Relaxed structures: PdZnP4

In PdZnP4, every Zn atom was replaced by Cd or Hg. Each began in the structure of PdZnP4, and the atoms and the lattice relaxed within its symmetry.

PdCdP4 (Pc), held on the lattice of PdZnP4, relaxed in PBEsol (GPAW):
{"group": "Pc", "cell": {"a": 5.945, "b": 4.849, "c": 7.573, "beta": 112.95}, "sites": [["Cd", "2a", 0.1301, 0.3439, 0.3677], ["P", "2a", 0.2584, 0.0109, 0.7002], ["P", "2a", 0.4158, 0.3277, 0.0931], ["P", "2a", 0.604, 0.113, 0.9352], ["P", "2a", 0.7215, 0.4592, 0.8119], ["Pd", "2a", 0.8703, 0.2373, 0.5919]]}
